Ti2V2Si3Ge (Pmmm)

The starting structure is that of TiSi (Pmm2), with 1/2 of the Ti replaced by V and 1/4 of the Si replaced by Ge in one ordered arrangement.

Method
We optimised the atoms and lattice with plane-wave r2SCAN in VASP, keeping the symmetry. For comparison we relaxed it with PBEsol (GPAW), the machine-learned potential PET-OMat-S and PBE (VASP).

Computing times, on virtual CPUs of a shared server
Method | k-points | One run
r2SCAN (VASP) | 8×11×5 | not given
r2SCAN (GPAW) | 8×11×5 | 4.5 min on 8 CPUs
PBEsol (GPAW) | 8×11×5 | 2.1 min on 6 CPUs
PBE (VASP) | 8×11×5 | not given
r2SCAN+rVV10 (VASP) | 8×11×5 | not given
PET-OMat-S | n/a | under 1 s on 1 CPU
One run is the wall time to compute the 8-atom cell from scratch, at fixed geometry with those k-points, plus any analysis of its bands, orbitals and charges, which differs between methods.

The density of states is a broadened average over interpolated bands, and can be 20% or more from the value at the Fermi level itself.

Properties
Property | Method and value
Formation energy (eV/atom) | r2SCAN gives −0.372, PBEsol gives −0.444, PET-OMat-S gives −0.372, PBE gives −0.368
Volume per atom (Å³) | r2SCAN gives 13.98, PBEsol gives 13.80, PET-OMat-S gives 14.21, PBE gives 14.23
Bulk modulus (GPa) | PET-OMat-S gives 142
Density of states at E_F (states/eV per atom) | r2SCAN gives 0.58, PBEsol gives 0.65, PBE gives 0.66

It has no band gap in r2SCAN, and the states at the Fermi level are mainly V d and Ti d.

Stability
At 0 K, PET-OMat-S finds it unstable, with imaginary vibration in a supercell of 64 atoms (down to 38i cm⁻¹).

Structure
The crystal is orthorhombic (Pmmm). Its primitive cell in POSCAR format:
Ti2V2Si3Ge
1.0
4.3248 0 -0.0007
0 3.4589 0
0.0012 0 7.4772
Si Ti V Ge
3 2 2 1
Direct
0.4492 0 0.25
0.4492 0 0.75
0.9492 0.5 0.25
0.9492 0 0.494
0.9492 0 0.006
0.4492 0.5 0.499
0.4492 0.5 0.001
0.9492 0.5 0.75